Crystal record: HfGe2BiO8 (I-4m2)

The starting structure is a calculated one from the Alexandria database (agm004886367).

How was it computed?
Structure relaxed by r2SCAN in our DFT code. Relaxed separately: PBEsol (our DFT code) and the machine-learned potential SevenNet-0.

Computing times, on virtual CPUs of a shared AMD EPYC server
Method | k-points | One run
r2SCAN (our DFT code) | 7×7×7 | 72 s on 1 CPU
r2SCAN (VASP) | 7×7×7 | not given
PBEsol (our DFT code) | 7×7×7 | 39 s on 1 CPU
mBEEF (VASP) | 7×7×7 | not given
r2SCAN+D3(BJ) (our DFT code) | 7×7×7 | 51 s on 1 CPU
HSE06 (our DFT code) | 7×7×7 | 62 s on 8 CPUs
HSEsol (our DFT code) | 7×7×7 | 52 s on 8 CPUs
SevenNet-0 | n/a | under 1 s on 1 CPU
One run is the wall time to compute the 12-atom cell from scratch, at fixed geometry with those k-points, plus any analysis of its bands, orbitals and charges, which differs between methods.

The density of states is a broadened average over interpolated bands, and can be 20% or more from the value at the Fermi level itself.

Where are the atoms?
Tetragonal, I-4m2 (No. 119), with a = 6.825 Å, c = 6.378 Å
O 8i (0.193, 0, 0.318), 8i (0, 0.323, 0.052)
Ge 2b (0, 0, 1/2), 2c (0, 1/2, 1/4)
Hf 2d (1/2, 0, 1/4)
Bi 2a (0, 0, 0)

What is known of its stability?
At 0 K, PBEsol finds no imaginary vibration at the zone centre.

What does the calculation predict?
Property | r2SCAN | PBEsol | SevenNet-0
Formation energy (eV/atom) | −2.067 | −1.965 | −1.945
Volume per atom (Å³) | 12.38 | 12.40 | 12.82
Bulk modulus (GPa) | n/a | 174 | 153
Density of states within 0.4 eV of E_F (states/eV per atom) | 0.14 | 0.14 | n/a
Shear modulus (GPa) | n/a | 70 | 59
Debye temperature from elasticity (K) | n/a | 444 | 411
Highest phonon at Γ (cm⁻¹) | n/a | 837 | 781

It has no band gap in r2SCAN, and the states at the Fermi level are mainly O p and Bi s. It has none in HSE06 or HSEsol either.